Relaxed structures: Sn6GeSi3

One point defect at a time was put into Sn6GeSi3: Sn-on-Si antisite (next to 1 Ge and 3 Si); Si vacancy (next to 3 Si and 1 Sn); Sn vacancy (site 1 of 6). The perfect cell has 30 atoms. Its lattice was held, and the atoms relaxed.

A neutral Sn-on-Si antisite (next to 1 Ge and 3 Si) in Sn6GeSi3 (R3m), 30-atom cell, relaxed in r2SCAN:
30
Lattice="0 7.5176 0 6.5104 3.7588 0 -2.1701 -1.2529 -17.8529" pbc="T T T"
Si 2.17 3.76 -15.949
Si 0.001 7.517 -15.949
Sn 4.34 7.517 -15.947
Si 0.149 2.419 -15.278
Si 4.339 2.678 -15.278
Si 2.022 6.179 -15.276
Sn 0.025 2.489 -12.671
Sn 4.338 2.536 -12.671
Sn 2.147 6.251 -12.67
Si -0.017 5.002 -11.856
Si 4.34 5.03 -11.843
Si 2.186 8.761 -11.843
Sn -0.016 5.002 -9.276
Sn 4.34 5.03 -9.258
Sn 2.186 8.762 -9.258
Sn 2.164 3.762 -8.174
Sn 0 7.511 -8.174
Sn 4.346 7.521 -8.121
Sn 2.156 3.767 -5.378
Sn 0 7.501 -5.378
Sn 4.355 7.526 -5.335
Sn 0.01 2.479 -4.255
Sn 4.322 2.528 -4.255
Sn 2.18 6.27 -4.256
Sn 0.002 2.476 -1.441
Sn 4.315 2.523 -1.441
Sn 2.191 6.277 -1.442
Ge -0.002 5.01 -0.705
Ge 4.34 5.014 -0.513
Ge 2.171 8.769 -0.513

A neutral Sn-on-Si antisite (next to 1 Ge and 3 Si) in Sn6GeSi3 (R3m), 30-atom cell, relaxed in PBEsol (doubtful: it relaxed to a cell whose proportions differ from the given one's by over 8%):
30
Lattice="0 7.4783 0 6.4764 3.7392 0 -2.1588 -1.2464 -17.8111" pbc="T T T"
Si 2.159 3.741 -15.899
Si 0.001 7.477 -15.899
Sn 4.317 7.478 -15.89
Si 0.153 2.403 -15.252
Si 4.316 2.67 -15.252
Si 2.006 6.144 -15.249
Sn 0.024 2.475 -12.653
Sn 4.315 2.523 -12.653
Sn 2.136 6.219 -12.651
Si -0.019 4.975 -11.844
Si 4.317 5.005 -11.828
Si 2.176 8.715 -11.828
Sn -0.02 4.974 -9.273
Sn 4.318 5.008 -9.251
Sn 2.179 8.714 -9.251
Sn 2.152 3.743 -8.158
Sn 0 7.47 -8.158
Sn 4.324 7.482 -8.091
Sn 2.142 3.75 -5.374
Sn 0.001 7.458 -5.374
Sn 4.338 7.49 -5.317
Sn 0.014 2.46 -4.231
Sn 4.296 2.521 -4.231
Sn 2.17 6.238 -4.232
Sn 0.003 2.461 -1.427
Sn 4.292 2.511 -1.427
Sn 2.18 6.244 -1.428
Ge -0.003 4.984 -0.69
Ge 4.317 4.988 -0.501
Ge 2.161 8.723 -0.501

A neutral Si vacancy (next to 3 Si and 1 Sn) in Sn6GeSi3 (R3m), 30-atom cell, relaxed in r2SCAN:
29
Lattice="0 7.5176 0 6.5104 3.7588 0 -2.1701 -1.2529 -17.8529" pbc="T T T"
Si 0.178 0.103 -15.749
Si 2.003 3.854 -15.74
Si 4.34 7.325 -15.74
Si 0.001 2.507 -15.284
Si 2.172 6.265 -15.284
Sn 4.326 2.498 -13.591
Sn -0.006 2.502 -12.68
Sn 2.164 6.261 -12.68
Si 2.277 1.314 -12.065
Si 4.334 4.876 -12.068
Si -0.121 5.074 -12.068
Sn 4.341 4.943 -9.45
Sn -0.059 5.046 -9.45
Sn 2.224 1.284 -9.448
Sn 0.035 0.02 -8.207
Sn 2.132 3.779 -8.209
Sn 4.339 7.475 -8.209
Sn 0.018 0.01 -5.351
Sn 2.157 3.768 -5.357
Sn 4.341 7.502 -5.357
Sn 4.342 2.507 -4.173
Sn 0.001 2.509 -4.128
Sn 2.173 6.264 -4.128
Sn 4.336 2.503 -1.273
Sn 0.004 2.521 -1.243
Sn 2.185 6.26 -1.243
Ge 2.154 1.243 -0.296
Ge 0 5.049 -0.29
Ge 4.372 4.993 -0.29

A neutral Si vacancy (next to 3 Si and 1 Sn) in Sn6GeSi3 (R3m), 30-atom cell, relaxed in PBEsol (doubtful: it relaxed to a cell whose proportions differ from the given one's by over 8%):
29
Lattice="0 7.4783 0 6.4764 3.7392 0 -2.1588 -1.2464 -17.8111" pbc="T T T"
Si 0.12 0.069 -15.628
Si 2.042 3.804 -15.625
Si 4.316 7.345 -15.625
Si -0.001 2.494 -15.194
Si 2.159 6.231 -15.194
Sn 4.315 2.491 -14.034
Sn -0.002 2.493 -12.581
Sn 2.158 6.23 -12.581
Si 2.355 1.36 -12.107
Si 4.317 4.753 -12.106
Si -0.201 5.102 -12.106
Sn 2.215 1.279 -9.494
Sn 4.321 4.909 -9.493
Sn -0.065 5.027 -9.493
Sn 0.036 0.021 -8.189
Sn 2.12 3.759 -8.207
Sn 4.316 7.435 -8.207
Sn 2.141 3.75 -5.352
Sn 4.318 7.457 -5.352
Sn 0.02 0.011 -5.329
Sn 0.001 2.502 -4.07
Sn 4.311 2.489 -4.124
Sn 2.167 6.228 -4.07
Sn 0.002 2.514 -1.19
Sn 4.304 2.485 -1.226
Sn 2.178 6.223 -1.19
Ge 2.138 1.235 -0.242
Ge -0.004 5.024 -0.24
Ge 4.349 4.963 -0.24
